Relaxed structures: Ag2H2OFI

One point defect at a time was put into Ag2H2OFI: Ag vacancy (7-fold site); I vacancy. The perfect cell has 28 atoms. Its lattice was held, and the atoms relaxed.

Ag2H2OFI (P21), relaxed in PBEsol (our DFT code):
{"group": "P2_1", "cell": {"a": 4.662, "b": 7.618, "c": 6.178, "beta": 97.48}, "sites": [["Ag", "2a", 0.0212, 0.9529, 0.292], ["Ag", "2a", 0.0996, 0.5721, 0.3002], ["F", "2a", 0.3119, 0.6111, 0.9728], ["H", "2a", 0.2762, 0.8083, 0.9631], ["H", "2a", 0.4181, 0.0063, 0.9993], ["I", "2a", 0.3382, 0.247, 0.4958], ["O", "2a", 0.2287, 0.9374, 0.9799]]}

Ag2H2OFI (P21), relaxed in vdW-DF (SIESTA):
{"group": "P2_1", "cell": {"a": 4.874, "b": 7.999, "c": 6.391, "beta": 95.36}, "sites": [["Ag", "2a", 0.0122, 0.4574, 0.7222], ["Ag", "2a", 0.0868, 0.5777, 0.2963], ["F", "2a", 0.3146, 0.61, 0.9808], ["H", "2a", 0.2866, 0.8106, 0.9639], ["H", "2a", 0.4175, 0.9984, 0.9937], ["I", "2a", 0.335, 0.248, 0.4734], ["O", "2a", 0.2388, 0.9329, 0.9751]]}

A neutral Ag vacancy (7-fold site) in Ag2H2OFI (P21), 28-atom cell, relaxed in PBEsol (our DFT code):
27
Lattice="4.194 0 5.9012 0 7.6183 0 -5.1162 0 6.421" pbc="T T T"
Ag 0.004 3.427 1.784
I 1.309 5.68 2.974
I -1.659 1.817 3.203
Ag -0.868 4.335 4.324
Ag -0.364 7.177 4.459
F 1.025 0.86 5.942
F -3.495 0.971 5.872
H 0.789 2.335 5.875
H 2.331 0.04 6.026
H -3.823 2.371 6.035
O 0.541 3.319 5.986
H 1.421 3.849 6.076
O 3.16 7.089 6.098
H -2.368 0.18 6.224
O -4.094 3.356 6.207
F 2.647 4.591 6.198
H 2.859 6.135 6.205
H -3.237 3.899 6.267
F -1.968 4.712 6.397
O -1.515 7.225 6.389
H -1.79 6.258 6.501
Ag -0.595 3.402 7.899
Ag -0.026 0.585 8.051
I 0.837 5.662 9.084
I -2.189 1.839 9.423
Ag -1.404 4.347 10.499
Ag -0.765 7.141 10.69

A neutral Ag vacancy (7-fold site) in Ag2H2OFI (P21), 28-atom cell, relaxed in r2SCAN (our DFT code):
27
Lattice="4.3272 0 5.9465 0 7.824 0 -5.1626 0 6.388" pbc="T T T"
Ag -0.009 3.518 1.737
I 1.268 5.901 2.873
I -1.654 1.953 3.258
Ag -0.731 4.516 4.34
Ag -0.326 7.418 4.469
F -3.569 0.956 5.933
H 0.905 2.405 5.898
F 1.016 0.837 6.012
H -3.799 2.436 6.035
O 0.695 3.373 5.998
H 1.563 3.871 6.073
F 2.832 4.675 6.142
H 2.363 7.798 6.11
H -2.415 0.123 6.235
O -4.025 3.41 6.177
H -3.176 3.92 6.226
O 3.185 7.256 6.181
F -1.862 4.798 6.323
H 2.917 6.312 6.258
O -1.569 7.397 6.373
H -1.814 6.447 6.478
Ag -0.567 3.509 7.874
Ag -0.073 0.644 8.04
I 0.851 5.881 9.044
I -2.14 1.945 9.485
Ag -1.232 4.525 10.51
Ag -0.677 7.376 10.77

A neutral Ag vacancy (7-fold site) in Ag2H2OFI (P21), 28-atom cell, relaxed in vdW-DF (SIESTA):
27
Lattice="4.5079 0 6.202 0 7.9987 0 -5.2341 0 6.56" pbc="T T T"
Ag -0.088 3.491 1.685
I 1.361 6 2.91
I -1.696 1.944 3.382
Ag -0.706 4.595 4.467
Ag -0.162 7.615 4.659
F -3.527 1.015 6.148
H -3.829 2.517 6.148
H 1.004 2.457 6.122
F 1.214 0.873 6.234
O 0.747 3.435 6.191
O -4.108 3.5 6.251
H -3.262 4.045 6.34
H 1.61 3.966 6.309
F 2.893 4.812 6.434
H 2.581 7.985 6.419
H -2.348 0.146 6.463
F -1.928 4.948 6.495
O 3.399 7.412 6.546
H 3.083 6.458 6.58
O -1.502 7.571 6.613
H -1.781 6.606 6.675
Ag -0.638 3.621 8.086
Ag 0.046 0.661 8.322
I 0.984 5.977 9.351
I -2.168 1.948 9.795
Ag -1.283 4.627 10.859
Ag -0.44 7.499 11.287

A neutral I vacancy in Ag2H2OFI (P21), 28-atom cell, relaxed in PBEsol (our DFT code):
27
Lattice="4.194 0 5.9012 0 7.6183 0 -5.1162 0 6.421" pbc="T T T"
Ag 0.243 0.49 1.846
Ag -0.142 3.532 1.811
I -1.838 1.911 3.189
Ag -0.81 4.432 4.34
Ag -0.536 7.22 4.317
H 0.809 2.341 5.738
F 0.966 0.821 5.806
H 2.218 0.026 5.941
O 0.602 3.329 5.876
H 1.487 3.837 5.907
F 2.74 4.632 5.952
O 3.093 7.122 6.026
H 2.868 6.133 6.086
F -3.68 0.855 6.279
H -3.772 2.365 6.308
H -2.417 0.045 6.357
O -3.983 3.356 6.412
O -1.54 7.149 6.404
H -3.101 3.88 6.472
F -1.887 4.664 6.512
H -1.752 6.165 6.543
Ag -0.415 3.417 7.937
Ag -0.104 0.561 7.954
I 0.91 5.715 9.159
I -2.321 1.901 9.357
Ag -1.035 4.233 10.504
Ag -0.859 7.329 10.512
